Crystal record: RbKPdBr2Cl2 (P2/m)

RbKPdBr2Cl2 was built from RbKPdBr4 (Pmmm) by replacing 50% of the Br by Cl in an ordered pattern.

Method
We optimised the atoms and lattice with plane-wave HSE06 in our DFT code, keeping the symmetry. For comparison we relaxed it with r2SCAN (our DFT code) and the machine-learned potential PET-MAD-S 1.6.

Computing times, on virtual CPUs of a shared AMD EPYC server
Method | k-points | One run
HSE06 (our DFT code) | 6×3×3 | 54 s on 2 CPUs
r2SCAN (our DFT code) | 6×3×3 | 36 s on 1 CPU
MS2 (GPAW) | 6×3×3 | not given
DD-r2SCANH (our DFT code) | 3×2×2 | 63 s on 1 CPU
PET-MAD-S 1.6 | n/a | under 1 s on 1 CPU
One run is the wall time to compute the 7-atom cell from scratch, at fixed geometry with those k-points, plus any analysis of its bands, orbitals and charges, which differs between methods. One run of DD-r2SCANH (our DFT code) leaves out the run for its permittivity.

The formation energy's elemental references include the Br2 molecule.

Structure
The crystal is monoclinic (P2/m). Its primitive cell in POSCAR format:
RbKPdBr2Cl2
1.0
0 4.3819 0
-0.3363 0 7.2897
7.5348 0 -0.3453
K Cl Br Rb Pd
1 2 2 1 1
Direct
0 0.5 0.5
0.5 0.2164 0.2945
0.5 0.7836 0.7055
0.5 0.7505 0.2595
0.5 0.2495 0.7405
0 0 0
0.5 0 0.5

Rb has 4 Br at 3.55 and 4 Cl at 3.40 Å; K has 4 Br at 3.47 and 4 Cl at 3.30 Å; Pd has 2 Br at 2.45 and 2 Cl at 2.31 Å.

Properties
Property | HSE06 | r2SCAN | PET-MAD-S 1.6
Band gap (eV) | 2.80 | 1.54 | n/a
Formation energy (eV/atom) | −1.480 | −1.544 | −1.555
Volume per atom (Å³) | 34.31 | 33.01 | 32.80
Bulk modulus (GPa) | n/a | n/a | 13
Harmonic-mean electron mass (m_e) | n/a | 0.930 | n/a
Shear modulus (GPa) | n/a | n/a | 8

In HSE06 the gap is direct. The hybrid DD-r2SCANH in our DFT code disagrees on the band gap, giving 4.75 eV. LDA in the program GPAW disagrees on the volume per atom, giving 29.04 Å³.

Stability
At 0 K, HSE06 finds no imaginary vibration at the zone centre.